Relaxed structures: ZrRuCoGa

The amount of Mn in ZrRuCoGa was varied, by putting it in place of one Co atom in cells of 32 and 16 atoms. In each cell the atoms and the lattice relaxed.

ZrRuCoGa (F-43m), relaxed in HSE03 (our DFT code):
{"group": "F-43m", "cell": {"a": 6.134}, "sites": [["Co", "4c", 0.25, 0.25, 0.25], ["Ga", "4b", 0, 0, 0.5], ["Ru", "4d", 0.25, 0.25, 0.75], ["Zr", "4a", 0, 0, 0]]}

Mn substituting for Co in ZrRuCoGa (F-43m), 12.5% Mn, spin-polarized, relaxed in r2SCAN (our DFT code) (doubtful):
{"group": "F-43m", "cell": {"a": 12.35}, "sites": [["Co", "4c", 0.25, 0.25, 0.25], ["Co", "24f", 0, 0, 0.2496], ["Ga", "16e", 0.1226, 0.1226, 0.8774], ["Ga", "16e", 0.1261, 0.1261, 0.3739], ["Mn", "4d", 0.25, 0.25, 0.75], ["Ru", "4a", 0, 0, 0], ["Ru", "4b", 0, 0, 0.5], ["Ru", "24g", 0.0022, 0.25, 0.75], ["Zr", "16e", 0.122, 0.122, 0.622], ["Zr", "16e", 0.1252, 0.1252, 0.1252]]}

Mn substituting for Co in ZrRuCoGa (F-43m), 12.5% Mn, spin-polarized, relaxed in PBEsol (our DFT code):
{"group": "F-43m", "cell": {"a": 12.231}, "sites": [["Co", "4c", 0.25, 0.25, 0.25], ["Co", "24f", 0, 0, 0.2497], ["Ga", "16e", 0.1246, 0.1246, 0.8754], ["Ga", "16e", 0.1258, 0.1258, 0.3742], ["Mn", "4d", 0.25, 0.25, 0.75], ["Ru", "4a", 0, 0, 0], ["Ru", "4b", 0, 0, 0.5], ["Ru", "24g", 0.0007, 0.25, 0.75], ["Zr", "16e", 0.1241, 0.1241, 0.6241], ["Zr", "16e", 0.1252, 0.1252, 0.1252]]}

Mn substituting for Co in ZrRuCoGa (F-43m), 25% Mn, spin-polarized, relaxed in r2SCAN (our DFT code):
{"group": "P-43m", "cell": {"a": 6.197}, "sites": [["Co", "3d", 0, 0, 0.5], ["Ga", "4e", 0.2477, 0.2477, 0.7523], ["Mn", "1b", 0.5, 0.5, 0.5], ["Ru", "1a", 0, 0, 0], ["Ru", "3c", 0, 0.5, 0.5], ["Zr", "4e", 0.2455, 0.2455, 0.2455]]}

Mn substituting for Co in ZrRuCoGa (F-43m), 25% Mn, spin-polarized, relaxed in PBEsol (our DFT code):
{"group": "P-43m", "cell": {"a": 6.122}, "sites": [["Co", "3d", 0, 0, 0.5], ["Ga", "4e", 0.2508, 0.2508, 0.7492], ["Mn", "1b", 0.5, 0.5, 0.5], ["Ru", "1a", 0, 0, 0], ["Ru", "3c", 0, 0.5, 0.5], ["Zr", "4e", 0.2487, 0.2487, 0.2487]]}

Mn substituting for Co in ZrRuCoGa (F-43m), 25% Mn, spin-polarized, relaxed in LDA (GPAW):
{"group": "P-43m", "cell": {"a": 6.066}, "sites": [["Co", "3d", 0, 0, 0.5], ["Ga", "4e", 0.2514, 0.2514, 0.7486], ["Mn", "1b", 0.5, 0.5, 0.5], ["Ru", "1a", 0, 0, 0], ["Ru", "3c", 0, 0.5, 0.5], ["Zr", "4e", 0.2494, 0.2494, 0.2494]]}

Mn substituting for Co in ZrRuCoGa (F-43m), 25% Mn, spin-polarized, relaxed in HSE06 (our DFT code):
{"group": "P-43m", "cell": {"a": 6.235}, "sites": [["Co", "3d", 0, 0, 0.5], ["Ga", "4e", 0.2471, 0.2471, 0.7529], ["Mn", "1b", 0.5, 0.5, 0.5], ["Ru", "1a", 0, 0, 0], ["Ru", "3c", 0, 0.5, 0.5], ["Zr", "4e", 0.2452, 0.2452, 0.2452]]}

Mn substituting for Co in ZrRuCoGa (F-43m), 25% Mn, spin-polarized, relaxed in HSE03 (our DFT code):
{"group": "P-43m", "cell": {"a": 6.238}, "sites": [["Co", "3d", 0, 0, 0.5], ["Ga", "4e", 0.2471, 0.2471, 0.7529], ["Mn", "1b", 0.5, 0.5, 0.5], ["Ru", "1a", 0, 0, 0], ["Ru", "3c", 0, 0.5, 0.5], ["Zr", "4e", 0.2453, 0.2453, 0.2453]]}
